Relaxed structures from a DFT study of Cl on Sb's site in InSb (F-43m)

They can include metastable forms and reference structures, such as a clean host or a free molecule. Learned potentials proposed many of the starting structures, and made any amorphous part.

A periodic cell (ClIn27Sb26, charge -1, net moment 1 μB), relaxed in HSE06:
54
Lattice="9.7811 0 -9.7811 0 9.7811 -9.7811 9.7811 9.7811 0" pbc="T T T"
In 10.335 9.833 -19.017
Sb 14.788 14.716 -17.873
Sb 18.012 17.926 -17.897
In 12.449 9.874 -16.888
In 13.048 16.288 -16.296
In 16.306 19.501 -16.318
In 19.49 16.189 -16.227
Sb 14.435 11.103 -14.912
Sb 11.383 8.156 -14.774
Sb 8.164 11.38 -14.69
Sb 17.894 14.477 -14.647
Sb 11.471 14.714 -14.556
Sb 14.704 17.882 -14.645
In 9.793 9.709 -13.056
In 13.095 12.852 -13.144
In 16.301 9.89 -13.045
In 6.523 13.017 -13.042
In 16.303 16.169 -13.044
In 9.789 16.359 -12.966
In 13.032 19.495 -13.038
Sb 11.355 4.952 -11.559
Sb 14.701 14.478 -11.451
Sb 8.116 8.101 -11.445
Sb 14.699 8.137 -11.445
Sb 4.874 11.38 -11.401
Sb 11.404 11.361 -11.422
Sb 8.157 14.651 -11.406
Sb 11.454 17.917 -11.332
Sb 18.151 11.121 -11.193
In 9.771 6.497 -9.796
In 6.508 9.713 -9.768
In 13.051 9.726 -9.8
In 16.395 12.862 -9.832
In 9.794 13.011 -9.773
In 13.126 16.188 -9.85
In 6.597 16.361 -9.776
Cl 11.257 3.011 -8.308
Sb 8.008 4.955 -8.211
Sb 11.407 8.109 -8.157
Sb 4.79 8.165 -8.176
Sb 8.146 11.362 -8.159
Sb 14.669 11.363 -8.153
Sb 11.411 14.661 -8.154
In 6.425 6.594 -6.526
In 9.766 9.725 -6.511
In 6.42 12.852 -6.471
In 13.027 13.012 -6.533
In 9.579 3.611 -6.337
Sb 4.883 4.867 -4.901
Sb 8.121 8.136 -4.864
Sb 11.413 11.36 -4.89
In 3.257 6.592 -3.358
In 9.731 12.862 -3.17
In 3.447 3.61 -0.204

A periodic cell (ClIn27Sb26, charge +2), relaxed in DD-RSH-CAM:
54
Lattice="9.7811 0 -9.7811 0 9.7811 -9.7811 9.7811 9.7811 0" pbc="T T T"
Cl 11.6 11.16 -18.16
Sb 14.68 14.656 -17.902
Sb 17.959 17.93 -17.91
Sb 11.384 8.142 -14.693
Sb 14.684 11.447 -14.678
Sb 17.932 14.684 -14.675
Sb 14.695 17.924 -14.694
Sb 8.122 11.354 -14.645
Sb 11.483 14.701 -14.631
In 6.53 6.527 -13.049
In 9.818 9.783 -13.017
In 13.048 13.011 -12.999
Sb 11.379 4.875 -11.425
Sb 8.171 8.142 -11.433
Sb 14.672 8.147 -11.411
Sb 4.913 11.33 -11.442
Sb 11.416 11.407 -11.389
Sb 17.943 11.445 -11.423
Sb 8.149 14.665 -11.408
Sb 14.69 14.674 -11.429
Sb 11.475 17.899 -11.441
In 9.808 6.548 -9.788
In 6.582 9.772 -9.783
In 13.045 9.765 -9.785
In 9.776 13.036 -9.787
In 16.264 13.008 -9.789
In 13.033 16.238 -9.782
Sb 8.11 4.917 -8.225
Sb 4.911 8.116 -8.227
Sb 11.412 8.161 -8.152
Sb 8.17 11.407 -8.153
Sb 14.648 11.406 -8.158
Sb 11.413 14.637 -8.155
In 16.282 9.782 -6.56
In 3.269 3.257 -6.517
In 6.509 6.525 -6.507
In 13.049 6.549 -6.545
In 3.387 9.664 -6.464
In 9.786 9.777 -6.526
In 6.564 13.034 -6.529
In 9.797 16.259 -6.537
In 9.516 3.543 -6.253
Sb 4.887 4.885 -4.892
Sb 8.157 8.15 -4.906
Sb 11.412 11.409 -4.915
In 3.272 6.52 -3.261
In 9.757 6.524 -3.255
In 6.528 9.752 -3.262
In 13.04 9.768 -3.326
In 9.788 13.033 -3.307
In 6.509 3.271 -3.249
In 3.379 3.311 -0.125
In 9.747 9.683 -0.114
In 6.525 6.521 -0.009

A periodic cell (ClIn27Sb26, charge +1, net moment 1 μB), relaxed in DD-RSH-CAM:
54
Lattice="9.7811 0 -9.7811 0 9.7811 -9.7811 9.7811 9.7811 0" pbc="T T T"
Cl 11.424 11.26 -17.993
Sb 14.675 14.667 -17.924
Sb 17.944 17.922 -17.9
Sb 11.385 8.143 -14.681
Sb 8.163 11.402 -14.676
Sb 14.678 11.435 -14.684
Sb 11.435 14.674 -14.677
Sb 17.933 14.669 -14.674
Sb 14.687 17.929 -14.685
In 6.53 6.523 -13.049
In 9.789 9.787 -13.033
In 13.04 13.035 -13.035
Sb 11.4 4.89 -11.419
Sb 8.163 8.146 -11.427
Sb 14.671 8.15 -11.413
Sb 4.9 11.387 -11.421
Sb 11.42 11.407 -11.41
Sb 17.942 11.436 -11.419
Sb 8.156 14.667 -11.414
Sb 14.69 14.661 -11.43
Sb 11.464 17.913 -11.429
In 9.789 6.533 -9.789
In 6.555 9.781 -9.798
In 13.043 9.774 -9.781
In 9.782 13.03 -9.791
In 16.295 13.034 -9.776
In 13.049 16.252 -9.788
Sb 8.156 4.894 -8.178
Sb 4.903 8.136 -8.208
Sb 11.416 8.149 -8.156
Sb 8.162 11.405 -8.157
Sb 14.671 11.404 -8.158
Sb 11.42 14.643 -8.16
In 6.52 0.01 -6.522
In 9.75 3.298 -6.495
In 6.517 6.519 -6.517
In 13.05 6.531 -6.528
In 3.326 9.697 -6.485
In 9.79 9.775 -6.531
In 6.545 13.039 -6.537
In 13.052 13.028 -6.522
In 9.799 16.261 -6.531
Sb 4.891 4.886 -4.9
Sb 8.156 8.15 -4.906
Sb 11.415 11.403 -4.905
In 6.524 3.272 -3.267
In 3.278 6.521 -3.271
In 9.768 6.521 -3.264
In 6.527 9.758 -3.266
In 13.059 9.781 -3.294
In 9.799 13.039 -3.285
In 3.303 3.284 -0.052
In 9.743 9.695 -0.071
In 6.531 6.523 -0.015

A periodic cell (ClIn27Sb26), relaxed in DD-RSH-CAM:
54
Lattice="9.7811 0 -9.7811 0 9.7811 -9.7811 9.7811 9.7811 0" pbc="T T T"
Cl 11.43 10.32 -17.903
Sb 14.626 14.705 -17.903
Sb 17.858 17.827 -17.867
In 16.282 13.058 -16.32
In 6.65 9.902 -16.244
In 13.15 16.433 -16.21
Sb 8.398 11.666 -14.904
Sb 14.638 11.402 -14.704
Sb 11.464 14.719 -14.708
Sb 11.364 8.049 -14.568
Sb 17.91 14.645 -14.637
Sb 14.753 18.103 -14.599
In 9.746 9.912 -13.146
In 13.03 13.057 -13.051
In 9.821 3.282 -13.011
In 6.531 6.559 -13.035
In 16.321 9.812 -13.026
In 6.523 12.961 -13.032
In 3.332 9.908 -12.921
Sb 8.078 8.339 -11.481
Sb 11.489 17.829 -11.494
Sb 11.378 4.948 -11.353
Sb 14.685 8.175 -11.399
Sb 11.425 11.406 -11.421
Sb 18.002 11.407 -11.35
Sb 8.148 14.628 -11.42
Sb 14.717 14.644 -11.429
Sb 4.646 11.678 -11.157
In 9.687 6.673 -9.873
In 9.657 19.206 -9.917
In 13.037 9.787 -9.752
In 6.405 9.918 -9.826
In 9.778 13.008 -9.779
In 13.059 16.226 -9.772
In 6.562 3.273 -9.742
In 12.485 3.399 -9.23
Sb 8.205 4.949 -8.18
Sb 4.989 8.054 -8.202
Sb 11.418 8.136 -8.143
Sb 8.134 11.403 -8.139
Sb 14.708 11.403 -8.143
Sb 11.421 14.617 -8.142
In 10.294 3.403 -7.021
In 3.279 3.223 -6.502
In 6.572 6.474 -6.473
In 9.806 9.787 -6.527
In 9.793 16.23 -6.505
In 3.417 9.428 -6.363
Sb 4.909 4.849 -4.869
Sb 8.162 8.171 -4.88
Sb 11.418 11.402 -4.857
In 9.759 6.47 -3.297
In 3.31 6.472 -3.198
In 6.487 6.466 -0.029

A periodic cell (ClIn27Sb26, charge -2), relaxed in DD-RSH-CAM:
54
Lattice="9.7811 0 -9.7811 0 9.7811 -9.7811 9.7811 9.7811 0" pbc="T T T"
In 16.381 16.363 -19.54
In 10.359 10.085 -19.007
Sb 18.054 17.984 -17.98
Sb 14.802 14.665 -17.895
In 12.452 10.154 -16.873
In 16.293 19.44 -16.352
In 13.025 16.2 -16.317
In 19.489 16.261 -16.241
Sb 14.455 11.066 -14.889
Sb 11.444 8.219 -14.821
Sb 8.129 11.309 -14.673
Sb 17.918 14.492 -14.665
Sb 14.679 17.824 -14.672
Sb 11.449 14.661 -14.543
In 9.809 9.661 -13.052
In 13.116 12.837 -13.133
In 13.003 19.435 -13.051
In 16.315 9.951 -13.031
In 6.517 13.007 -13.048
In 16.3 16.149 -13.045
In 9.807 16.358 -12.963
Sb 11.38 4.907 -11.571
Sb 14.718 8.127 -11.465
Sb 8.134 8.05 -11.424
Sb 4.895 11.31 -11.433
Sb 11.4 11.348 -11.418
Sb 14.682 14.492 -11.425
Sb 8.151 14.646 -11.411
Sb 11.38 17.969 -11.295
Sb 18.16 11.089 -11.186
In 9.785 6.415 -9.782
In 13.053 9.693 -9.812
In 16.393 12.846 -9.848
In 9.796 13.014 -9.769
In 13.116 16.26 -9.843
In 6.512 9.665 -9.746
Cl 11.301 3.299 -8.266
Sb 7.997 4.911 -8.183
Sb 11.405 8.072 -8.161
Sb 8.15 11.35 -8.159
Sb 14.658 11.348 -8.159
Sb 11.406 14.691 -8.156
Sb 4.74 8.232 -8.105
In 6.415 6.605 -6.543
In 9.757 9.691 -6.508
In 13.017 13.013 -6.545
In 6.428 12.835 -6.447
In 9.556 3.524 -6.309
Sb 4.878 4.866 -4.905
Sb 11.411 11.344 -4.901
Sb 8.104 8.128 -4.842
In 3.236 6.602 -3.37
In 9.716 12.844 -3.176
In 3.478 3.529 -0.231

A periodic cell (ClIn27Sb26, charge -1, net moment 1 μB), relaxed in DD-RSH-CAM:
54
Lattice="9.7811 0 -9.7811 0 9.7811 -9.7811 9.7811 9.7811 0" pbc="T T T"
In 10.339 9.851 -19.014
Sb 14.792 14.713 -17.871
Sb 18.02 17.934 -17.905
In 12.444 9.896 -16.893
In 13.047 16.286 -16.296
In 16.307 19.501 -16.321
In 19.488 16.193 -16.224
Sb 14.427 11.082 -14.92
Sb 11.392 8.166 -14.783
Sb 8.168 11.377 -14.693
Sb 17.894 14.47 -14.647
Sb 11.474 14.711 -14.552
Sb 14.704 17.882 -14.645
In 13.101 12.843 -13.151
In 9.797 9.707 -13.057
In 16.301 9.902 -13.045
In 6.523 13.011 -13.041
In 16.303 16.166 -13.044
In 9.789 16.362 -12.965
In 13.028 19.494 -13.037
Sb 11.354 4.949 -11.563
Sb 14.701 14.471 -11.452
Sb 8.117 8.1 -11.445
Sb 14.704 8.141 -11.45
Sb 4.871 11.377 -11.397
Sb 11.405 11.363 -11.422
Sb 8.156 14.65 -11.407
Sb 11.446 17.925 -11.324
Sb 18.159 11.102 -11.185
In 13.129 16.192 -9.851
In 9.772 6.493 -9.795
In 6.507 9.712 -9.765
In 13.053 9.726 -9.802
In 16.401 12.854 -9.838
In 9.795 13.013 -9.772
In 6.598 16.364 -9.776
Cl 11.254 3.018 -8.31
Sb 8.003 4.953 -8.213
Sb 11.406 8.11 -8.158
Sb 4.78 8.175 -8.166
Sb 8.146 11.364 -8.158
Sb 14.669 11.366 -8.155
Sb 11.411 14.669 -8.154
In 6.423 6.597 -6.526
In 9.764 9.725 -6.509
In 6.414 12.843 -6.465
In 13.026 13.014 -6.534
In 9.583 3.606 -6.341
Sb 4.885 4.865 -4.899
Sb 8.116 8.14 -4.859
Sb 11.411 11.362 -4.89
In 3.258 6.595 -3.36
In 9.725 12.854 -3.163
In 3.443 3.605 -0.199
